Computed properties of HfTiNb2Si4 (Pmmm)

HfTiNb2Si4 was derived from HfTiMo2Si4 (Pmm2; itself made from TiSi by substitution) by replacing Mo by Nb.

VASP relaxed the cell in r2SCAN, with PBE PAW potentials (Si, Ti_sv, Nb_sv, Hf_pv), a 450 eV cutoff, Gaussian smearing of 0.1 eV. A copy was also relaxed with PBE (VASP).

Computing times, on virtual CPUs of a shared server
Method | k-points | One run
r2SCAN (VASP) | 12×5×7 | 3 min on 2 CPUs
PBE (VASP) | 12×5×7 | 3.2 min on 1 CPU
r2SCAN+rVV10 (VASP) | 12×5×7 | 5.8 min on 2 CPUs
One run is the wall time to compute the 8-atom cell from scratch, at fixed geometry with those k-points, plus any analysis of its bands, orbitals and charges, which differs between methods.

The cell's proportions changed by 36% as it relaxed. A machine-learned potential finds that this structure, once disturbed, distorts and gains at least 288 meV per atom. The density of states is a broadened average over interpolated bands, and can be 20% or more from the value at the Fermi level itself.

{"space_group": "Pmmm (No. 47)", "abc_angstrom": [3.627, 4.617, 7.58], "angles": [90, 90, 90], "sites": [["Si", "2q", 0, 0, 0.2459], ["Si", "2t", 0.5, 0.5, 0.2522], ["Ti", "1g", 0, 0.5, 0.5], ["Nb", "1b", 0.5, 0, 0], ["Nb", "1e", 0, 0.5, 0], ["Hf", "1d", 0.5, 0, 0.5]]}

Property | r2SCAN | PBE
Formation energy (eV/atom) | −0.394 | −0.399
Volume per atom (Å³) | 15.87 | 16.05
Density of states at E_F (states/eV per atom) | 0.47 | 0.54

It has no band gap in r2SCAN, and the states at the Fermi level are mainly Nb d and Ti d. The machine-learned potential SevenNet-0 has no result, as it relaxes the crystal to another structure.